Relaxed structures: GeSb2Te4

Sheets with different numbers of (0001) layers were taken from layered GeSb2Te4, stacked as in the bulk. Each sheet stands free in vacuum, and its atoms and in-plane lattice relaxed.

A sheet of GeSb2Te4 (R3m), 2 layers, relaxed in LDA (CP2K):
14
Lattice="4.2028 0 0 -2.1014 3.6397 0 0 0 37.7639" pbc="T T F"
Te 0 0 6.656
Sb 2.101 1.213 8.36
Te 0 2.426 10.353
Sb 0 0 12.328
Te 2.101 1.213 14.074
Ge 0 2.426 16.113
Te 0 0 17.526
Te 2.101 1.213 20.21
Sb 0 2.426 21.938
Te 0 0 23.924
Sb 2.101 1.213 25.913
Te 0 2.426 27.645
Ge 0 0 29.706
Te 2.101 1.213 31.098
